Crystal record: VNbN (P3m1)

VNbN was modelled from TaNbN (P3m1; itself made from Ta2N by substitution) by replacing Ta by V.

Structure relaxed by PBEsol in a DFT program. Relaxed separately: the machine-learned potential PET-OMat-S.

Computing times, on virtual CPUs of a shared Intel Xeon (Granite Rapids) server
Method | k-points | One run
PBEsol | 14×14×8 | 51 s on 1 CPU
r2SCAN+D3(BJ)-ATM+SOC | 14×14×8 | 5.5 min on 1 CPU
PET-OMat-S | n/a | under 1 s on 1 CPU
One run is the wall time to compute the 3-atom cell from scratch, at fixed geometry with those k-points, plus any analysis of its bands, orbitals and charges, which differs between methods.

The density of states is a broadened average over interpolated bands, and can be 20% or more from the value at the Fermi level itself. The Fermi velocity is from interpolated bands, which at times puts it 10 to 20% too low.

Property | PBEsol | PET-OMat-S
Formation energy (eV/atom) | −0.949 | −0.831
Volume per atom (Å³) | 11.90 | 12.33
Bulk modulus (GPa) | n/a | 225
Density of states at E_F (states/eV per atom) | 0.47 | n/a
Mean Fermi velocity (10⁵ m/s) | 4.6 | n/a

It has no band gap in PBEsol, and the states at the Fermi level are mainly V d and Nb d.

At 0 K, PET-OMat-S finds no imaginary vibration in a supercell of 24 atoms.

data_VNbN
_symmetry_space_group_name_H-M 'P3m1'
_symmetry_Int_Tables_number 156
_cell_length_a 2.991
_cell_length_b 2.991
_cell_length_c 4.609
_cell_angle_alpha 90
_cell_angle_beta 90
_cell_angle_gamma 120
loop_
_atom_site_label
_atom_site_fract_x
_atom_site_fract_y
_atom_site_fract_z
N1 0 0 0.0201
Nb1 0.3333 0.6667 0.7435
V1 0.6667 0.3333 0.2363